Relaxed structures: Ca2SnO4

In Ca2SnO4, one Sn atom in 4 was replaced by P, Zr or Ir. All runs used one cell of 28 atoms, in which the atoms and the lattice relaxed.

P substituting for Sn in Ca2SnO4 (Pbam), 1 in 4, relaxed in r2SCAN:
{"group": "C2/m", "cell": {"a": 11.37, "b": 6.509, "c": 9.563, "beta": 90.64}, "sites": [["Ca", "8j", 0.0359, 0.2545, 0.6866], ["Ca", "8j", 0.214, 0.2499, 0.1757], ["O", "4i", 0.0581, 0.5, 0.1667], ["O", "4i", 0.0724, 0, 0.2001], ["O", "4i", 0.1823, 0, 0.6991], ["O", "4i", 0.1839, 0.5, 0.6935], ["O", "8j", 0.1032, 0.3017, 0.9542], ["O", "8j", 0.1355, 0.2547, 0.4499], ["P", "2b", 0, 0.5, 0], ["Sn", "2a", 0, 0, 0], ["Sn", "4i", 0.2471, 0, 0.4992]]}

P substituting for Sn in Ca2SnO4 (Pbam), 1 in 4, relaxed in PBEsol:
{"group": "C2/m", "cell": {"a": 11.338, "b": 6.498, "c": 9.518, "beta": 90.61}, "sites": [["Ca", "8j", 0.0362, 0.2543, 0.6867], ["Ca", "8j", 0.2137, 0.2499, 0.1758], ["O", "4i", 0.0581, 0.5, 0.1679], ["O", "4i", 0.073, 0, 0.2017], ["O", "4i", 0.1819, 0, 0.701], ["O", "4i", 0.1835, 0.5, 0.6952], ["O", "8j", 0.1039, 0.3017, 0.9541], ["O", "8j", 0.1345, 0.2549, 0.4497], ["P", "2b", 0, 0.5, 0], ["Sn", "2a", 0, 0, 0], ["Sn", "4i", 0.2469, 0, 0.4991]]}

P substituting for Sn in Ca2SnO4 (Pbam), 1 in 4, relaxed in r2SCAN+D3(BJ)-ATM:
{"group": "C2/m", "cell": {"a": 11.338, "b": 6.493, "c": 9.529, "beta": 90.61}, "sites": [["Ca", "8j", 0.0359, 0.2545, 0.6864], ["Ca", "8j", 0.2141, 0.2499, 0.1755], ["O", "4i", 0.0582, 0.5, 0.167], ["O", "4i", 0.0725, 0, 0.2004], ["O", "4i", 0.1822, 0, 0.6995], ["O", "4i", 0.1839, 0.5, 0.6939], ["O", "8j", 0.1034, 0.3015, 0.954], ["O", "8j", 0.1353, 0.2548, 0.4499], ["P", "2b", 0, 0.5, 0], ["Sn", "2a", 0, 0, 0], ["Sn", "4i", 0.247, 0, 0.4992]]}

P substituting for Sn in Ca2SnO4 (Pbam), 1 in 4, relaxed in HSE06:
{"group": "C2/m", "cell": {"a": 11.357, "b": 6.494, "c": 9.592, "beta": 90.69}, "sites": [["Ca", "8j", 0.0357, 0.2543, 0.6866], ["Ca", "8j", 0.2139, 0.2497, 0.1759], ["O", "4i", 0.0576, 0.5, 0.1661], ["O", "4i", 0.0724, 0, 0.1998], ["O", "4i", 0.1829, 0, 0.6981], ["O", "4i", 0.1839, 0.5, 0.6924], ["O", "8j", 0.1028, 0.3026, 0.9552], ["O", "8j", 0.1358, 0.2543, 0.4507], ["P", "2b", 0, 0.5, 0], ["Sn", "2a", 0, 0, 0], ["Sn", "4i", 0.2473, 0, 0.4992]]}

Zr substituting for Sn in Ca2SnO4 (Pbam), 1 in 4, relaxed in r2SCAN:
{"group": "C2/m", "cell": {"a": 11.481, "b": 6.547, "c": 9.741, "beta": 90.25}, "sites": [["Ca", "8j", 0.0347, 0.2501, 0.3196], ["Ca", "8j", 0.2151, 0.2494, 0.8178], ["O", "4i", 0.0672, 0.5, 0.8082], ["O", "4i", 0.0687, 0, 0.8043], ["O", "4i", 0.1816, 0.5, 0.3076], ["O", "4i", 0.1819, 0, 0.3075], ["O", "8j", 0.1147, 0.2509, 0.0473], ["O", "8j", 0.1364, 0.2509, 0.5477], ["Sn", "2b", 0, 0.5, 0], ["Sn", "4i", 0.2496, 0, 0.5004], ["Zr", "2a", 0, 0, 0]]}

Zr substituting for Sn in Ca2SnO4 (Pbam), 1 in 4, relaxed in PBEsol:
{"group": "C2/m", "cell": {"a": 11.442, "b": 6.536, "c": 9.687, "beta": 90.22}, "sites": [["Ca", "8j", 0.0351, 0.2497, 0.3193], ["Ca", "8j", 0.2147, 0.2492, 0.8182], ["O", "4i", 0.0675, 0.5, 0.8067], ["O", "4i", 0.0687, 0, 0.8034], ["O", "4i", 0.1813, 0.5, 0.3056], ["O", "4i", 0.1818, 0, 0.3057], ["O", "8j", 0.1154, 0.2494, 0.0472], ["O", "8j", 0.1353, 0.2509, 0.5478], ["Sn", "2b", 0, 0.5, 0], ["Sn", "4i", 0.2496, 0, 0.5005], ["Zr", "2a", 0, 0, 0]]}

Zr substituting for Sn in Ca2SnO4 (Pbam), 1 in 4, relaxed in r2SCAN+D3(BJ)-ATM:
{"group": "C2/m", "cell": {"a": 11.452, "b": 6.532, "c": 9.705, "beta": 90.24}, "sites": [["Ca", "8j", 0.0348, 0.2501, 0.3198], ["Ca", "8j", 0.215, 0.2495, 0.818], ["O", "4i", 0.0672, 0.5, 0.8078], ["O", "4i", 0.0688, 0, 0.8038], ["O", "4i", 0.1816, 0.5, 0.3072], ["O", "4i", 0.1818, 0, 0.3071], ["O", "8j", 0.1149, 0.251, 0.0473], ["O", "8j", 0.1362, 0.2509, 0.5477], ["Sn", "2b", 0, 0.5, 0], ["Sn", "4i", 0.2496, 0, 0.5005], ["Zr", "2a", 0, 0, 0]]}

Zr substituting for Sn in Ca2SnO4 (Pbam), 1 in 4, relaxed in r2SCANh:
{"group": "C2/m", "cell": {"a": 11.457, "b": 6.529, "c": 9.727, "beta": 90.25}, "sites": [["Ca", "8j", 0.0346, 0.2502, 0.3197], ["Ca", "8j", 0.2152, 0.2495, 0.8177], ["O", "4i", 0.0671, 0.5, 0.8086], ["O", "4i", 0.0687, 0, 0.8046], ["O", "4i", 0.1817, 0.5, 0.3082], ["O", "4i", 0.1819, 0, 0.308], ["O", "8j", 0.1145, 0.2513, 0.0472], ["O", "8j", 0.1368, 0.2509, 0.5475], ["Sn", "2b", 0, 0.5, 0], ["Sn", "4i", 0.2496, 0, 0.5004], ["Zr", "2a", 0, 0, 0]]}

Zr substituting for Sn in Ca2SnO4 (Pbam), 1 in 4, relaxed in HSE06:
{"group": "C2/m", "cell": {"a": 11.466, "b": 6.534, "c": 9.769, "beta": 90.25}, "sites": [["Ca", "8j", 0.0345, 0.25, 0.3197], ["Ca", "8j", 0.2153, 0.2494, 0.8179], ["O", "4i", 0.067, 0.5, 0.8091], ["O", "4i", 0.0685, 0, 0.8054], ["O", "4i", 0.1818, 0.5, 0.3086], ["O", "4i", 0.1821, 0, 0.3084], ["O", "8j", 0.1144, 0.2507, 0.0467], ["O", "8j", 0.1367, 0.2508, 0.547], ["Sn", "2b", 0, 0.5, 0], ["Sn", "4i", 0.2497, 0, 0.5004], ["Zr", "2a", 0, 0, 0]]}

Ir substituting for Sn in Ca2SnO4 (Pbam), 1 in 4, spin-polarized, relaxed in r2SCAN:
{"group": "C2/m", "cell": {"a": 11.467, "b": 6.514, "c": 9.652, "beta": 90.17}, "sites": [["Ca", "8j", 0.0356, 0.2519, 0.6836], ["Ca", "8j", 0.214, 0.2505, 0.1801], ["Ir", "2b", 0, 0.5, 0], ["O", "4i", 0.0682, 0.5, 0.1913], ["O", "4i", 0.069, 0, 0.1939], ["O", "4i", 0.1819, 0, 0.6948], ["O", "4i", 0.1833, 0.5, 0.6937], ["O", "8j", 0.1099, 0.2556, 0.9521], ["O", "8j", 0.1361, 0.251, 0.4513], ["Sn", "2a", 0, 0, 0], ["Sn", "4i", 0.2493, 0, 0.5]]}

Ir substituting for Sn in Ca2SnO4 (Pbam), 1 in 4, spin-polarized, relaxed in PBEsol:
{"group": "C2/m", "cell": {"a": 11.42, "b": 6.509, "c": 9.602, "beta": 90.17}, "sites": [["Ca", "8j", 0.036, 0.2518, 0.6839], ["Ca", "8j", 0.2134, 0.2504, 0.18], ["Ir", "2b", 0, 0.5, 0], ["O", "4i", 0.068, 0.5, 0.1919], ["O", "4i", 0.0696, 0, 0.196], ["O", "4i", 0.1819, 0, 0.697], ["O", "4i", 0.183, 0.5, 0.6954], ["O", "8j", 0.1102, 0.2578, 0.9519], ["O", "8j", 0.135, 0.2511, 0.4514], ["Sn", "2a", 0, 0, 0], ["Sn", "4i", 0.2492, 0, 0.5]]}

Ir substituting for Sn in Ca2SnO4 (Pbam), 1 in 4, spin-polarized, relaxed in r2SCAN+D3(BJ)-ATM:
{"group": "C2/m", "cell": {"a": 11.437, "b": 6.5, "c": 9.616, "beta": 90.16}, "sites": [["Ca", "8j", 0.0357, 0.2519, 0.6835], ["Ca", "8j", 0.214, 0.2506, 0.1799], ["Ir", "2b", 0, 0.5, 0], ["O", "4i", 0.0683, 0.5, 0.1917], ["O", "4i", 0.069, 0, 0.1943], ["O", "4i", 0.1819, 0, 0.6952], ["O", "4i", 0.1833, 0.5, 0.6941], ["O", "8j", 0.1102, 0.2555, 0.952], ["O", "8j", 0.1359, 0.251, 0.4513], ["Sn", "2a", 0, 0, 0], ["Sn", "4i", 0.2493, 0, 0.5]]}

Ir substituting for Sn in Ca2SnO4 (Pbam), 1 in 4, spin-polarized, relaxed in r2SCANh:
{"group": "C2/m", "cell": {"a": 11.428, "b": 6.498, "c": 9.642, "beta": 90.18}, "sites": [["Ca", "8j", 0.0354, 0.2511, 0.6837], ["Ca", "8j", 0.2139, 0.25, 0.1801], ["Ir", "2b", 0, 0.5, 0], ["O", "4i", 0.0676, 0.5, 0.1903], ["O", "4i", 0.0687, 0, 0.1934], ["O", "4i", 0.1827, 0, 0.6944], ["O", "4i", 0.1831, 0.5, 0.6931], ["O", "8j", 0.1101, 0.2551, 0.9522], ["O", "8j", 0.1363, 0.2506, 0.4517], ["Sn", "2a", 0, 0, 0], ["Sn", "4i", 0.2495, 0, 0.5]]}

Ir substituting for Sn in Ca2SnO4 (Pbam), 1 in 4, spin-polarized, relaxed in HSE06:
{"group": "C2/m", "cell": {"a": 11.436, "b": 6.501, "c": 9.688, "beta": 90.2}, "sites": [["Ca", "8j", 0.0354, 0.2511, 0.6837], ["Ca", "8j", 0.214, 0.25, 0.18], ["Ir", "2b", 0, 0.5, 0], ["O", "4i", 0.0672, 0.5, 0.1891], ["O", "4i", 0.0686, 0, 0.1929], ["O", "4i", 0.1828, 0, 0.694], ["O", "4i", 0.1832, 0.5, 0.6926], ["O", "8j", 0.1099, 0.256, 0.953], ["O", "8j", 0.1362, 0.2506, 0.4523], ["Sn", "2a", 0, 0, 0], ["Sn", "4i", 0.2495, 0, 0.5]]}
